Relaxed structures: Hg3ZnS2Se2

A uniaxial stress strained Hg3ZnS2Se2 along [100]. Positive strain is tensile. Indices refer to the conventional cell of the ordered crystal (Cmm2). On the cubic axes of the simpler crystal in which S and Se aren't told apart, [100] is of the type <110>. The atoms and the rest of the lattice relaxed, so that the only stress is the imposed one.

Hg3ZnS2Se2 (Cmm2), relaxed in PBEsol (GPAW):
{"group": "Cmm2", "cell": {"a": 8.274, "b": 8.357, "c": 5.889}, "sites": [["Hg", "2b", 0, 0.5, 0.0001], ["Hg", "4c", 0.25, 0.25, 0.4863], ["S", "4d", 0.2369, 0, 0.2369], ["Se", "4e", 0, 0.2329, 0.7663], ["Zn", "2a", 0, 0, 0.0212]]}

Hg3ZnS2Se2 (Cmm2), relaxed in mBEEF (VASP):
{"group": "Cmm2", "cell": {"a": 8.327, "b": 8.381, "c": 6.004}, "sites": [["Hg", "2b", 0, 0.5, 0.9991], ["Hg", "4c", 0.25, 0.25, 0.4891], ["S", "4d", 0.2374, 0, 0.2381], ["Se", "4e", 0, 0.2354, 0.7639], ["Zn", "2a", 0, 0, 0.0187]]}

Hg3ZnS2Se2 (Cmm2), -1% uniaxial strain along [100], relaxed in r2SCAN (VASP):
{"group": "Cmm2", "cell": {"a": 8.257, "b": 8.418, "c": 5.963}, "sites": [["Hg", "2b", 0, 0.5, 0.9921], ["Hg", "4c", 0.25, 0.25, 0.4852], ["S", "4d", 0.2377, 0, 0.2383], ["Se", "4e", 0, 0.2312, 0.7681], ["Zn", "2a", 0, 0, 0.0247]]}

Hg3ZnS2Se2 (Cmm2), -1% uniaxial strain along [100], relaxed in PBEsol (GPAW):
{"group": "Cmm2", "cell": {"a": 8.192, "b": 8.355, "c": 5.932}, "sites": [["Hg", "2b", 0, 0.5, 0.9983], ["Hg", "4c", 0.25, 0.25, 0.4852], ["S", "4d", 0.2372, 0, 0.238], ["Se", "4e", 0, 0.2326, 0.7673], ["Zn", "2a", 0, 0, 0.0208]]}

Hg3ZnS2Se2 (Cmm2), -1% uniaxial strain along [100], relaxed in mBEEF (VASP):
{"group": "Cmm2", "cell": {"a": 8.243, "b": 8.381, "c": 6.005}, "sites": [["Hg", "2b", 0, 0.5, 0.9761], ["Hg", "4c", 0.25, 0.25, 0.4869], ["S", "4d", 0.2423, 0, 0.2399], ["Se", "4e", 0, 0.2298, 0.7658], ["Zn", "2a", 0, 0, 0.0386]]}

Hg3ZnS2Se2 (Cmm2), -2% uniaxial strain along [100], relaxed in r2SCAN (VASP):
{"group": "Cmm2", "cell": {"a": 8.173, "b": 8.418, "c": 6.004}, "sites": [["Hg", "2b", 0, 0.5, 0.9896], ["Hg", "4c", 0.25, 0.25, 0.4842], ["S", "4d", 0.2383, 0, 0.2395], ["Se", "4e", 0, 0.2307, 0.7692], ["Zn", "2a", 0, 0, 0.0247]]}

Hg3ZnS2Se2 (Cmm2), -2% uniaxial strain along [100], relaxed in PBEsol (GPAW):
{"group": "Cmm2", "cell": {"a": 8.109, "b": 8.354, "c": 5.973}, "sites": [["Hg", "2b", 0, 0.5, 0.9955], ["Hg", "4c", 0.25, 0.25, 0.4841], ["S", "4d", 0.2378, 0, 0.2392], ["Se", "4e", 0, 0.232, 0.7683], ["Zn", "2a", 0, 0, 0.0212]]}

Hg3ZnS2Se2 (Cmm2), -3% uniaxial strain along [100], relaxed in r2SCAN (VASP):
{"group": "Cmm2", "cell": {"a": 8.09, "b": 8.419, "c": 6.044}, "sites": [["Hg", "2b", 0, 0.5, 0.9859], ["Hg", "4c", 0.25, 0.25, 0.483], ["S", "4d", 0.2393, 0, 0.2407], ["Se", "4e", 0, 0.2299, 0.7704], ["Zn", "2a", 0, 0, 0.0258]]}

Hg3ZnS2Se2 (Cmm2), -3% uniaxial strain along [100], relaxed in PBEsol (GPAW):
{"group": "Cmm2", "cell": {"a": 8.026, "b": 8.353, "c": 6.013}, "sites": [["Hg", "2b", 0, 0.5, 0.9926], ["Hg", "4c", 0.25, 0.25, 0.483], ["S", "4d", 0.2385, 0, 0.2404], ["Se", "4e", 0, 0.2314, 0.7694], ["Zn", "2a", 0, 0, 0.0216]]}

Hg3ZnS2Se2 (Cmm2), -3% uniaxial strain along [100], relaxed in mBEEF (VASP):
{"group": "Cmm2", "cell": {"a": 8.077, "b": 8.425, "c": 6.055}, "sites": [["Hg", "2b", 0, 0.5, 0.9932], ["Hg", "4c", 0.25, 0.25, 0.4851], ["S", "4d", 0.2386, 0, 0.2417], ["Se", "4e", 0, 0.2348, 0.7677], ["Zn", "2a", 0, 0, 0.0178]]}

Hg3ZnS2Se2 (Cmm2), -3% uniaxial strain along [100], other dimensions held, relaxed in r2SCAN (VASP):
{"group": "Cmm2", "cell": {"a": 8.09, "b": 8.422, "c": 5.921}, "sites": [["Hg", "2b", 0, 0.5, 0.9836], ["Hg", "4c", 0.25, 0.25, 0.4823], ["S", "4d", 0.2397, 0, 0.2411], ["Se", "4e", 0, 0.2294, 0.7712], ["Zn", "2a", 0, 0, 0.0273]]}

Hg3ZnS2Se2 (Cmm2), -3% uniaxial strain along [100], other dimensions held, relaxed in PBEsol (GPAW):
{"group": "Cmm2", "cell": {"a": 8.026, "b": 8.357, "c": 5.889}, "sites": [["Hg", "2b", 0, 0.5, 0.9901], ["Hg", "4c", 0.25, 0.25, 0.4823], ["S", "4d", 0.2391, 0, 0.2407], ["Se", "4e", 0, 0.2307, 0.7702], ["Zn", "2a", 0, 0, 0.0236]]}

Hg3ZnS2Se2 (Cmm2), -3% uniaxial strain along [100], other dimensions held, relaxed in mBEEF (VASP):
{"group": "Cmm2", "cell": {"a": 8.077, "b": 8.383, "c": 6.004}, "sites": [["Hg", "2b", 0, 0.5, 0.0023], ["Hg", "4c", 0.25, 0.25, 0.4856], ["S", "4d", 0.2363, 0, 0.2409], ["Se", "4e", 0, 0.2368, 0.7672], ["Zn", "2a", 0, 0, 0.01]]}
